Relaxed structures: TiSb3P

A uniaxial stress strained TiSb3P along [010]. Positive strain is tensile. Indices refer to the conventional cell of the ordered crystal (Pm). The atoms and the rest of the lattice relaxed, so that the only stress is the imposed one.

TiSb3P (Pm), relaxed in r2SCAN (our DFT code):
{"group": "Pm", "cell": {"a": 6.156, "b": 3.268, "c": 6.511, "beta": 113.16}, "sites": [["P", "1a", 0.1082, 0, 0.7381], ["Sb", "1a", 0.4085, 0, 0.2572], ["Sb", "1a", 0.5694, 0, 0.7445], ["Sb", "1a", 0.9041, 0, 0.2952], ["Ti", "1b", 0.0097, 0.5, 0.965]]}

TiSb3P (Pm), relaxed in LDA (our DFT code):
{"group": "Pm", "cell": {"a": 6.03, "b": 3.205, "c": 6.383, "beta": 112.86}, "sites": [["P", "1a", 0.1122, 0, 0.7402], ["Sb", "1a", 0.4066, 0, 0.2512], ["Sb", "1a", 0.5699, 0, 0.7447], ["Sb", "1a", 0.9062, 0, 0.2966], ["Ti", "1b", 0.0051, 0.5, 0.9673]]}

TiSb3P (Pm), relaxed in optPBE-vdW (VASP):
{"group": "Pm", "cell": {"a": 6.249, "b": 3.305, "c": 6.602, "beta": 113.3}, "sites": [["P", "1a", 0.1083, 0, 0.7413], ["Sb", "1a", 0.4068, 0, 0.2548], ["Sb", "1a", 0.5707, 0, 0.7476], ["Sb", "1a", 0.906, 0, 0.2936], ["Ti", "1b", 0.0082, 0.5, 0.9626]]}

TiSb3P (Pm), +1% uniaxial strain along [010], relaxed in r2SCAN (our DFT code):
{"group": "Pm", "cell": {"a": 6.136, "b": 3.3, "c": 6.499, "beta": 113.12}, "sites": [["P", "1a", 0.1097, 0, 0.7392], ["Sb", "1a", 0.4071, 0, 0.2563], ["Sb", "1a", 0.5705, 0, 0.7449], ["Sb", "1a", 0.9034, 0, 0.2947], ["Ti", "1b", 0.0093, 0.5, 0.9649]]}

TiSb3P (Pm), +1% uniaxial strain along [010], relaxed in PBEsol (VASP):
{"group": "Pm", "cell": {"a": 6.075, "b": 3.262, "c": 6.418, "beta": 112.76}, "sites": [["P", "1a", 0.1134, 0, 0.7412], ["Sb", "1a", 0.4057, 0, 0.2501], ["Sb", "1a", 0.57, 0, 0.7456], ["Sb", "1a", 0.9064, 0, 0.2968], ["Ti", "1b", 0.0045, 0.5, 0.9663]]}

TiSb3P (Pm), +1% uniaxial strain along [010], relaxed in LDA (our DFT code):
{"group": "Pm", "cell": {"a": 6.014, "b": 3.237, "c": 6.374, "beta": 112.88}, "sites": [["P", "1a", 0.1128, 0, 0.741], ["Sb", "1a", 0.4057, 0, 0.2505], ["Sb", "1a", 0.5708, 0, 0.745], ["Sb", "1a", 0.9059, 0, 0.2962], ["Ti", "1b", 0.0048, 0.5, 0.9673]]}

TiSb3P (Pm), +1% uniaxial strain along [010], relaxed in optPBE-vdW (VASP):
{"group": "Pm", "cell": {"a": 6.231, "b": 3.338, "c": 6.592, "beta": 113.29}, "sites": [["P", "1a", 0.1092, 0, 0.7423], ["Sb", "1a", 0.4056, 0, 0.2541], ["Sb", "1a", 0.5718, 0, 0.7481], ["Sb", "1a", 0.9056, 0, 0.2931], ["Ti", "1b", 0.0078, 0.5, 0.9623]]}

TiSb3P (Pm), +1% uniaxial strain along [010], relaxed in HSE06 (our DFT code):
{"group": "Pm", "cell": {"a": 6.146, "b": 3.238, "c": 6.451, "beta": 112.78}, "sites": [["P", "1a", 0.1062, 0, 0.7372], ["Sb", "1a", 0.4117, 0, 0.257], ["Sb", "1a", 0.5677, 0, 0.7457], ["Sb", "1a", 0.9069, 0, 0.2958], ["Ti", "1b", 0.0074, 0.5, 0.9645]]}

TiSb3P (Pm), +2% uniaxial strain along [010], relaxed in r2SCAN (our DFT code):
{"group": "Pm", "cell": {"a": 6.1, "b": 3.333, "c": 6.497, "beta": 113.3}, "sites": [["P", "1a", 0.1126, 0, 0.7414], ["Sb", "1a", 0.4046, 0, 0.2551], ["Sb", "1a", 0.5722, 0, 0.745], ["Sb", "1a", 0.902, 0, 0.2941], ["Ti", "1b", 0.0086, 0.5, 0.9645]]}

TiSb3P (Pm), +2% uniaxial strain along [010], relaxed in PBEsol (VASP):
{"group": "Pm", "cell": {"a": 6.052, "b": 3.295, "c": 6.41, "beta": 112.86}, "sites": [["P", "1a", 0.1148, 0, 0.7426], ["Sb", "1a", 0.4042, 0, 0.2492], ["Sb", "1a", 0.5713, 0, 0.7458], ["Sb", "1a", 0.9056, 0, 0.2963], ["Ti", "1b", 0.0041, 0.5, 0.9662]]}

TiSb3P (Pm), +2% uniaxial strain along [010], relaxed in LDA (our DFT code):
{"group": "Pm", "cell": {"a": 5.992, "b": 3.269, "c": 6.368, "beta": 113.0}, "sites": [["P", "1a", 0.1143, 0, 0.7424], ["Sb", "1a", 0.4041, 0, 0.2497], ["Sb", "1a", 0.572, 0, 0.7452], ["Sb", "1a", 0.905, 0, 0.2956], ["Ti", "1b", 0.0045, 0.5, 0.9671]]}

TiSb3P (Pm), +2% uniaxial strain along [010], relaxed in optPBE-vdW (VASP):
{"group": "Pm", "cell": {"a": 6.203, "b": 3.371, "c": 6.587, "beta": 113.39}, "sites": [["P", "1a", 0.1113, 0, 0.7441], ["Sb", "1a", 0.4036, 0, 0.2531], ["Sb", "1a", 0.5731, 0, 0.7484], ["Sb", "1a", 0.9046, 0, 0.2925], ["Ti", "1b", 0.0073, 0.5, 0.9619]]}

TiSb3P (Pm), +2% uniaxial strain along [010], relaxed in HSE06 (our DFT code):
{"group": "Pm", "cell": {"a": 6.112, "b": 3.27, "c": 6.444, "beta": 112.85}, "sites": [["P", "1a", 0.109, 0, 0.7389], ["Sb", "1a", 0.4091, 0, 0.2556], ["Sb", "1a", 0.5689, 0, 0.7453], ["Sb", "1a", 0.9056, 0, 0.2955], ["Ti", "1b", 0.0073, 0.5, 0.9647]]}

TiSb3P (Pm), +3% uniaxial strain along [010], relaxed in r2SCAN (our DFT code):
{"group": "Pm", "cell": {"a": 6.041, "b": 3.365, "c": 6.521, "beta": 113.93}, "sites": [["P", "1a", 0.1181, 0, 0.7451], ["Sb", "1a", 0.4005, 0, 0.2537], ["Sb", "1a", 0.5745, 0, 0.7449], ["Sb", "1a", 0.8991, 0, 0.2932], ["Ti", "1b", 0.0077, 0.5, 0.963]]}

TiSb3P (Pm), +3% uniaxial strain along [010], relaxed in PBEsol (VASP):
{"group": "Pm", "cell": {"a": 6.02, "b": 3.327, "c": 6.412, "beta": 113.12}, "sites": [["P", "1a", 0.117, 0, 0.7448], ["Sb", "1a", 0.4019, 0, 0.2482], ["Sb", "1a", 0.573, 0, 0.7457], ["Sb", "1a", 0.9044, 0, 0.2955], ["Ti", "1b", 0.0037, 0.5, 0.9659]]}

TiSb3P (Pm), +3% uniaxial strain along [010], relaxed in LDA (our DFT code):
{"group": "Pm", "cell": {"a": 5.961, "b": 3.301, "c": 6.37, "beta": 113.24}, "sites": [["P", "1a", 0.1166, 0, 0.7444], ["Sb", "1a", 0.402, 0, 0.2488], ["Sb", "1a", 0.5736, 0, 0.7452], ["Sb", "1a", 0.9037, 0, 0.295], ["Ti", "1b", 0.004, 0.5, 0.9666]]}

TiSb3P (Pm), +3% uniaxial strain along [010], relaxed in optPBE-vdW (VASP):
{"group": "Pm", "cell": {"a": 6.165, "b": 3.404, "c": 6.589, "beta": 113.63}, "sites": [["P", "1a", 0.1148, 0, 0.7469], ["Sb", "1a", 0.4006, 0, 0.2516], ["Sb", "1a", 0.5753, 0, 0.7483], ["Sb", "1a", 0.9025, 0, 0.2916], ["Ti", "1b", 0.0067, 0.5, 0.9616]]}

TiSb3P (Pm), +3% uniaxial strain along [010], relaxed in HSE06 (our DFT code):
{"group": "Pm", "cell": {"a": 6.04, "b": 3.302, "c": 6.441, "beta": 113.11}, "sites": [["P", "1a", 0.1163, 0, 0.7428], ["Sb", "1a", 0.4028, 0, 0.2524], ["Sb", "1a", 0.573, 0, 0.7442], ["Sb", "1a", 0.9017, 0, 0.2959], ["Ti", "1b", 0.0062, 0.5, 0.9647]]}

TiSb3P (Pm), +3% uniaxial strain along [010], other dimensions held, relaxed in r2SCAN (our DFT code):
{"group": "Pm", "cell": {"a": 6.154, "b": 3.365, "c": 6.512, "beta": 113.14}, "sites": [["P", "1a", 0.1121, 0, 0.7425], ["Sb", "1a", 0.4031, 0, 0.2545], ["Sb", "1a", 0.5739, 0, 0.746], ["Sb", "1a", 0.9019, 0, 0.2932], ["Ti", "1b", 0.009, 0.5, 0.9638]]}

TiSb3P (Pm), +3% uniaxial strain along [010], other dimensions held, relaxed in PBEsol (VASP):
{"group": "Pm", "cell": {"a": 6.09, "b": 3.327, "c": 6.428, "beta": 112.74}, "sites": [["P", "1a", 0.1152, 0, 0.7438], ["Sb", "1a", 0.4024, 0, 0.2486], ["Sb", "1a", 0.5727, 0, 0.7466], ["Sb", "1a", 0.9053, 0, 0.2956], ["Ti", "1b", 0.0044, 0.5, 0.9654]]}

TiSb3P (Pm), +3% uniaxial strain along [010], other dimensions held, relaxed in LDA (our DFT code):
{"group": "Pm", "cell": {"a": 6.03, "b": 3.301, "c": 6.382, "beta": 112.85}, "sites": [["P", "1a", 0.1144, 0, 0.7435], ["Sb", "1a", 0.4026, 0, 0.2489], ["Sb", "1a", 0.5735, 0, 0.746], ["Sb", "1a", 0.9048, 0, 0.295], ["Ti", "1b", 0.0048, 0.5, 0.9666]]}

TiSb3P (Pm), +3% uniaxial strain along [010], other dimensions held, relaxed in optPBE-vdW (VASP):
{"group": "Pm", "cell": {"a": 6.25, "b": 3.404, "c": 6.606, "beta": 113.36}, "sites": [["P", "1a", 0.1114, 0, 0.7458], ["Sb", "1a", 0.4018, 0, 0.2523], ["Sb", "1a", 0.5752, 0, 0.7494], ["Sb", "1a", 0.9041, 0, 0.2913], ["Ti", "1b", 0.0075, 0.5, 0.9611]]}

TiSb3P (Pm), +3% uniaxial strain along [010], other dimensions held, relaxed in HSE06 (our DFT code):
{"group": "Pm", "cell": {"a": 6.166, "b": 3.302, "c": 6.455, "beta": 112.75}, "sites": [["P", "1a", 0.1081, 0, 0.7398], ["Sb", "1a", 0.4074, 0, 0.2547], ["Sb", "1a", 0.5709, 0, 0.7464], ["Sb", "1a", 0.9059, 0, 0.2949], ["Ti", "1b", 0.0077, 0.5, 0.9641]]}
